Relaxed structures: HfO2

In HfO2, one Hf atom in 8 was replaced by Fe, Lu or Au. All runs used one cell of 24 atoms, in which the atoms and the lattice relaxed.

HfO2 (Pnma), relaxed in SOGGA11 (VASP):
{"group": "Pnma", "cell": {"a": 5.506, "b": 3.312, "c": 6.478}, "sites": [["Hf", "4c", 0.2499, 0.75, 0.6072], ["O", "4c", 0.0194, 0.75, 0.3412], ["O", "4c", 0.1394, 0.75, 0.9231]]}

Fe substituting for Hf in HfO2 (Pnma), 1 in 8, spin-polarized, relaxed in r2SCAN (our DFT code):
24
Lattice="-5.5415 3.3569 -0.026 5.5415 3.3569 0.026 -0.0309 -3.3569 -6.5102" pbc="T T T"
O 0.699 -0.879 -5.956
O 0.699 2.558 -5.956
Hf -1.453 -0.907 -5.939
Hf -1.453 2.585 -5.939
O 2.606 0.839 -5.498
O -2.88 0.839 -5.201
O -0.096 0.839 -4.165
O -0.055 4.196 -4.149
Hf 1.356 -0.881 -3.924
Hf 1.356 2.56 -3.924
O 3.604 2.445 -3.754
O -1.938 2.591 -3.78
Fe -1.682 0.839 -3.382
O 1.964 0.839 -2.824
O -3.353 0.839 -2.733
Hf -1.372 4.196 -2.408
O -5.243 2.31 -2.106
O 0.298 2.725 -2.08
O 2.808 2.299 -0.959
O -2.733 2.736 -0.985
Hf 1.221 0.839 -0.827
Hf 1.372 4.196 -0.721
O -0.873 0.839 -0.563
O -0.764 4.196 -0.374

Fe substituting for Hf in HfO2 (Pnma), 1 in 8, spin-polarized, relaxed in PBEsol (our DFT code):
24
Lattice="-5.521 3.3361 -0.0296 5.521 3.3361 0.0296 -0.0351 -3.3361 -6.4953" pbc="T T T"
Hf -1.45 -0.901 -5.913
O 0.692 -0.876 -5.948
O 0.692 2.544 -5.948
Hf -1.45 2.569 -5.913
O 2.579 0.834 -5.468
O -2.888 0.834 -5.195
O -0.088 0.834 -4.152
O -0.066 4.17 -4.145
Hf 1.359 -0.878 -3.927
Hf 1.359 2.546 -3.927
O -1.931 2.576 -3.774
O 3.59 2.428 -3.744
Fe -1.667 0.834 -3.363
O 1.959 0.834 -2.82
O -3.343 0.834 -2.73
Hf -1.373 4.17 -2.389
O -5.225 2.299 -2.105
O 0.296 2.705 -2.075
O 2.799 2.283 -0.958
O -2.722 2.722 -0.988
Hf 1.206 0.834 -0.834
Hf 1.373 4.17 -0.726
O -0.886 0.834 -0.564
O -0.758 4.17 -0.366

Fe substituting for Hf in HfO2 (Pnma), 1 in 8, spin-polarized, relaxed in SOGGA11 (VASP):
24
Lattice="-5.529 3.3928 -0.0513 5.529 3.3928 0.0513 -0.0606 -3.3928 -6.5028" pbc="T T T"
Hf -1.474 -0.944 -5.966
Hf -1.474 2.64 -5.966
O 0.681 -0.855 -5.923
O 0.681 2.552 -5.923
O 2.618 0.848 -5.541
O -2.963 0.848 -5.251
O -0.092 0.848 -4.123
O -0.076 4.241 -4.149
Hf 1.316 -0.906 -3.872
Hf 1.316 2.602 -3.872
O 3.555 2.471 -3.775
O -1.974 2.618 -3.826
Fe -1.73 0.848 -3.474
O 1.923 0.848 -2.779
O -3.372 0.848 -2.745
Hf -1.362 4.241 -2.402
O -5.271 2.275 -2.117
O 0.258 2.814 -2.065
O 2.822 2.326 -0.972
O -2.707 2.763 -1.024
Hf 1.307 0.848 -0.712
Hf 1.329 4.241 -0.708
O -0.786 0.848 -0.556
O -0.781 4.241 -0.346

Fe substituting for Hf in HfO2 (Pnma), 1 in 8, spin-polarized, relaxed in r2SCAN+rVV10 (our DFT code):
24
Lattice="-5.5263 3.3437 -0.0073 5.5263 3.3437 0.0073 -0.009 -3.3437 -6.4713" pbc="T T T"
Hf -1.417 -0.903 -5.88
O 0.724 -0.872 -5.93
O 0.724 2.544 -5.93
Hf -1.417 2.575 -5.88
O 2.622 0.836 -5.459
O -2.865 0.836 -5.172
O -0.097 0.836 -4.158
O -0.068 4.18 -4.16
Hf 1.373 -0.878 -3.912
Hf 1.373 2.55 -3.912
O 3.602 2.44 -3.728
O -1.925 2.575 -3.735
Fe -1.647 0.836 -3.306
O 1.962 0.836 -2.816
O -3.34 0.836 -2.709
Hf -1.368 4.18 -2.386
O -5.225 2.301 -2.087
O 0.301 2.714 -2.079
O 2.806 2.297 -0.965
O -2.72 2.719 -0.972
Hf 1.225 0.836 -0.818
Hf 1.378 4.18 -0.725
O -0.876 0.836 -0.577
O -0.759 4.18 -0.366

Fe substituting for Hf in HfO2 (Pnma), 1 in 8, spin-polarized, relaxed in HSE06 (our DFT code):
24
Lattice="-5.5374 3.3582 -0.0327 5.5374 3.3582 0.0327 -0.0387 -3.3582 -6.5216" pbc="T T T"
Hf -1.464 -0.908 -5.961
O 0.69 -0.882 -5.96
Hf -1.464 2.587 -5.961
O 0.69 2.561 -5.96
O 2.603 0.84 -5.516
O -2.862 0.84 -5.199
O -0.104 0.84 -4.166
O -0.046 4.198 -4.14
Hf 1.341 -0.882 -3.921
Hf 1.341 2.561 -3.921
O 3.6 2.446 -3.757
O -1.938 2.591 -3.79
Fe -1.702 0.84 -3.43
O 1.958 0.84 -2.829
O -3.348 0.84 -2.744
Hf -1.372 4.198 -2.412
O -5.24 2.308 -2.109
O 0.298 2.73 -2.076
O 2.803 2.292 -0.958
O -2.734 2.745 -0.991
Hf 1.213 0.84 -0.835
Hf 1.367 4.198 -0.718
O -0.87 0.84 -0.56
O -0.763 4.198 -0.377

Lu substituting for Hf in HfO2 (Pnma), 1 in 8, spin-polarized, relaxed in r2SCAN (our DFT code):
24
Lattice="-5.5811 3.3283 0.0026 5.5811 3.3283 -0.0026 0.0031 -3.3283 -6.4993" pbc="T T T"
O 0.794 -0.816 -6.007
O 0.794 2.48 -6.007
Hf -1.374 -0.849 -5.787
Hf -1.374 2.513 -5.787
O 2.688 0.832 -5.552
O -2.924 0.832 -5.422
O -0.066 0.832 -4.302
O -0.126 4.16 -4.314
Hf 1.407 -0.835 -3.955
Hf 1.407 2.5 -3.955
O 3.544 2.416 -3.783
O -2.037 2.577 -3.781
O -3.573 0.832 -2.795
O 1.946 0.832 -2.725
Lu -1.391 0.832 -2.536
Hf -1.432 4.16 -2.518
O 0.153 -0.967 -2.191
O 0.153 2.631 -2.191
O -2.671 2.533 -1.028
O 2.91 2.46 -1.031
Hf 1.337 4.16 -0.775
Hf 1.407 0.832 -0.655
O -0.725 0.832 -0.451
O -0.809 4.16 -0.445

Lu substituting for Hf in HfO2 (Pnma), 1 in 8, spin-polarized, relaxed in PBEsol (our DFT code):
24
Lattice="-5.5646 3.3044 0.0045 5.5646 3.3044 -0.0045 0.0053 -3.3044 -6.4831" pbc="T T T"
O 0.794 -0.813 -5.999
O 0.794 2.465 -5.999
Hf -1.363 -0.841 -5.757
Hf -1.363 2.493 -5.757
O 2.67 0.826 -5.524
O -2.919 0.826 -5.402
O -0.077 0.826 -4.304
O -0.128 4.131 -4.305
Hf 1.412 -0.829 -3.961
Hf 1.412 2.482 -3.961
O 3.54 2.399 -3.765
O -2.024 2.557 -3.761
O -3.559 0.826 -2.793
O 1.939 0.826 -2.731
Lu -1.385 0.826 -2.523
Hf -1.432 4.131 -2.495
O 0.161 -0.954 -2.179
O 0.161 2.606 -2.179
O 2.903 2.439 -1.031
O -2.662 2.518 -1.027
Hf 1.334 4.131 -0.786
Hf 1.394 0.826 -0.673
O -0.733 0.826 -0.443
O -0.806 4.131 -0.441

Lu substituting for Hf in HfO2 (Pnma), 1 in 8, spin-polarized, relaxed in SOGGA11 (VASP) (doubtful):
24
Lattice="-5.5578 3.3368 0.0048 5.5578 3.3368 -0.0048 0.0056 -3.3368 -6.5207" pbc="T T T"
O 0.796 -0.808 -6.015
O 0.796 2.477 -6.015
Hf -1.378 -0.858 -5.823
Hf -1.378 2.527 -5.823
O 2.718 0.834 -5.611
O -2.875 0.834 -5.442
O -0.027 0.834 -4.302
O -0.106 4.171 -4.331
Hf 1.381 -0.841 -3.946
Hf 1.381 2.509 -3.946
O 3.515 2.404 -3.818
O -2.043 2.601 -3.813
O -3.566 0.834 -2.8
O 1.932 0.834 -2.705
Lu -1.382 0.834 -2.544
Hf -1.414 4.171 -2.545
O 0.13 -0.993 -2.206
O 0.13 2.662 -2.206
O -2.676 2.524 -1.026
O 2.882 2.481 -1.031
Hf 1.321 4.171 -0.779
Hf 1.435 0.834 -0.618
O -0.816 4.171 -0.454
O -0.691 0.834 -0.449

Lu substituting for Hf in HfO2 (Pnma), 1 in 8, spin-polarized, relaxed in r2SCAN+rVV10 (our DFT code):
24
Lattice="-5.5687 3.3112 0.0024 5.5687 3.3112 -0.0024 0.0028 -3.3112 -6.4828" pbc="T T T"
O 0.793 -0.814 -5.997
O 0.793 2.47 -5.997
Hf -1.367 -0.842 -5.763
Hf -1.367 2.497 -5.763
O 2.669 0.828 -5.52
O -2.924 0.828 -5.406
O -0.079 0.828 -4.303
O -0.13 4.139 -4.305
Hf 1.41 -0.83 -3.956
Hf 1.41 2.485 -3.956
O 3.541 2.406 -3.766
O -2.028 2.56 -3.763
O -3.567 0.828 -2.793
O 1.943 0.828 -2.728
Lu -1.389 0.828 -2.522
Hf -1.432 4.139 -2.502
O 0.16 -0.952 -2.179
O 0.16 2.608 -2.179
O 2.907 2.447 -1.032
O -2.662 2.519 -1.03
Hf 1.337 4.139 -0.777
Hf 1.395 0.828 -0.669
O -0.733 0.828 -0.442
O -0.806 4.139 -0.443

Au substituting for Hf in HfO2 (Pnma), 1 in 8, spin-polarized, relaxed in r2SCAN (our DFT code):
24
Lattice="-5.6736 3.3924 0.0412 5.621 3.3062 -0.1302 0.1271 -3.2639 -6.3908" pbc="T T T"
O 0.806 2.584 -6.012
O 0.87 -0.746 -5.877
Hf -1.322 -0.693 -5.725
Hf -1.31 2.639 -5.737
O 2.805 1.092 -5.452
O -2.978 0.85 -5.24
O -0.24 0.995 -4.467
O -0.198 4.194 -4.351
Hf 1.564 2.552 -4.039
Hf 1.543 -0.975 -3.888
O -2.07 2.631 -3.744
O 3.73 2.586 -3.646
O 2.004 0.859 -2.869
O 1.923 4.121 -2.78
Au -0.956 0.903 -2.637
Hf -1.486 4.225 -2.553
O 0.163 2.537 -2.279
O 0.311 -0.937 -2.162
O -2.813 2.686 -0.972
O 2.816 2.377 -0.929
Hf 1.429 4.185 -0.761
Hf 1.399 0.813 -0.706
O -0.818 4.187 -0.57
O -0.869 0.861 -0.544

Au substituting for Hf in HfO2 (Pnma), 1 in 8, spin-polarized, relaxed in PBEsol (our DFT code):
24
Lattice="-5.6456 3.3662 0.0397 5.5936 3.2813 -0.1239 0.1219 -3.2436 -6.3891" pbc="T T T"
O 0.798 2.564 -6.007
O 0.866 -0.747 -5.891
Hf -1.314 -0.701 -5.705
Hf -1.318 2.608 -5.725
O 2.779 1.06 -5.436
O -2.956 0.853 -5.243
O -0.228 0.975 -4.458
O -0.203 4.174 -4.357
Hf 1.549 2.53 -4.045
Hf 1.525 -0.957 -3.9
O -2.056 2.609 -3.729
O 3.707 2.565 -3.641
O 1.983 0.849 -2.858
O 1.924 4.092 -2.788
Au -0.955 0.901 -2.627
Hf -1.488 4.197 -2.52
O 0.166 2.542 -2.276
O -5.335 2.403 -2.113
O -2.795 2.662 -0.966
O 2.814 2.352 -0.947
Hf 1.415 4.156 -0.777
Hf 1.383 0.806 -0.715
O -0.87 0.853 -0.546
O -0.812 4.151 -0.547

Au substituting for Hf in HfO2 (Pnma), 1 in 8, spin-polarized, relaxed in SOGGA11 (VASP):
24
Lattice="-5.6485 3.3868 0.0399 5.5997 3.3066 -0.1305 0.1242 -3.2599 -6.3982" pbc="T T T"
O 0.801 2.584 -6.026
O 0.852 -0.743 -5.879
Hf -1.334 -0.685 -5.74
Hf -1.303 2.639 -5.745
O 2.794 1.096 -5.447
O -2.969 0.845 -5.244
O -0.233 1.01 -4.487
O -0.18 4.174 -4.358
Hf 1.552 2.55 -4.048
Hf 1.525 -0.978 -3.888
O -2.059 2.623 -3.754
O 3.722 2.586 -3.665
O 2.005 0.858 -2.862
O 1.927 4.12 -2.782
Au -0.935 0.902 -2.641
Hf -1.46 4.219 -2.579
O 0.172 2.551 -2.284
O -5.349 2.431 -2.132
O -2.814 2.666 -0.963
O 2.79 2.397 -0.915
Hf 1.425 4.187 -0.755
Hf 1.402 0.818 -0.692
O -0.826 4.188 -0.576
O -0.859 0.86 -0.548

Au substituting for Hf in HfO2 (Pnma), 1 in 8, spin-polarized, relaxed in r2SCAN+rVV10 (our DFT code):
24
Lattice="-5.6485 3.3698 0.0422 5.6003 3.291 -0.117 0.1176 -3.259 -6.3909" pbc="T T T"
O 0.799 2.562 -5.997
O 0.864 -0.758 -5.89
Hf -1.318 -0.715 -5.71
Hf -1.32 2.602 -5.725
O 2.781 1.05 -5.433
O -2.958 0.844 -5.244
O -0.223 0.958 -4.452
O -0.201 4.177 -4.342
Hf 1.55 2.539 -4.029
Hf 1.526 -0.956 -3.896
O -2.056 2.602 -3.725
O 3.705 2.564 -3.637
O 1.988 0.852 -2.857
O 1.918 4.104 -2.775
Au -0.963 0.891 -2.63
Hf -1.487 4.196 -2.523
O 0.161 2.524 -2.266
O 0.302 -0.939 -2.155
O -2.794 2.665 -0.968
O 2.817 2.361 -0.944
Hf 1.425 4.167 -0.762
Hf 1.386 0.811 -0.711
O -0.874 0.852 -0.54
O -0.808 4.16 -0.549
